Computed properties of AgAu2InSb2 (P-4m2)

The starting structure is that of AuIn2 (Fm-3m), with 1/2 of the In replaced by Sb and 1/4 of the In replaced by Ag in one ordered arrangement.

Method
Our DFT code relaxed the cell in r2SCAN, with our DFT code's soft PAW datasets, plane waves to 500 eV, Gaussian smearing of 0.1 eV. A copy was also relaxed with PBEsol (our DFT code).

Computing times, on virtual CPUs of a shared AMD EPYC server
Method | k-points | One run
r2SCAN (our DFT code) | 8×8×6 | 2 min on 1 CPU
PBEsol (our DFT code) | 8×8×6 | 68 s on 1 CPU
TPSS (VASP) | 8×8×6 | not given
r2SCAN-L (VASP) | 8×8×6 | not given
HSE06 (our DFT code) | 7×7×5 | 2.3 min on 6 CPUs
One run is the wall time to compute the 6-atom cell from scratch, at fixed geometry with those k-points, plus any analysis of its bands, orbitals and charges, which differs between methods.

The plasma energy is the unscreened one, from the bands' slopes on the Fermi surface, which was sampled on a fine grid of its own, and not on the k-mesh. It is not the plasmon's energy, which is shifted by transitions between bands. Among metals that have been measured, Drude fits to optical data mostly come within 10% of such values for simple and noble metals. They are up to about 40% lower for transition metals and their compounds, and lower still for strongly correlated ones. The mean over directions is a root mean square. Spin-orbit coupling can matter with Au: in tests on metals with 5d elements, it lowered the plasma energy by 5% typically and 17% at most. The product ρλ of resistivity and mean free path follows from the Fermi surface alone, which was sampled on a fine grid of its own, and not on the k-mesh. It assumes one mean free path λ for all electrons, and gives neither ρ nor λ by itself. The smaller it is, the less resistivity a thin film's or wire's surfaces add. As a guide to real films it is rough: among metals that have been measured, fits to resistivity against thickness match it for some, and are larger for most, at times tenfold. The mean over directions is a harmonic one. Spin-orbit coupling can matter with Au: in tests on W and Pt, it raised ρλ by 10 to 25%.

Properties
Property | Method and value
Formation energy (eV/atom) | r2SCAN gives −0.055, PBEsol gives −0.048
Volume per atom (Å³) | r2SCAN gives 23.84, PBEsol gives 23.26
Drude plasma energy (mean over directions), in eV | r2SCAN gives 4.44, PBEsol gives 4.64
Resistivity times mean free path, ρλ (mean over directions), in 10⁻¹⁶ Ω m² | r2SCAN gives 19.6, PBEsol gives 17.5

It has no band gap in r2SCAN. It has none in HSE06 either.

Stability
At 0 K, PBEsol finds an imaginary vibration in a supercell of 108 atoms, which may only come from too few k-points.

Structure
The crystal is tetragonal (P-4m2). Its primitive cell in POSCAR format:
AgAu2InSb2
1.0
4.6502 0 0
0 4.6502 0
0 0 6.6134
Ag In Sb Au
1 1 2 2
Direct
0.5 0.5 0
0 0 0.5
0.5 0.5 0.5
0 0 0
0.5 0 0.7481
0 0.5 0.2519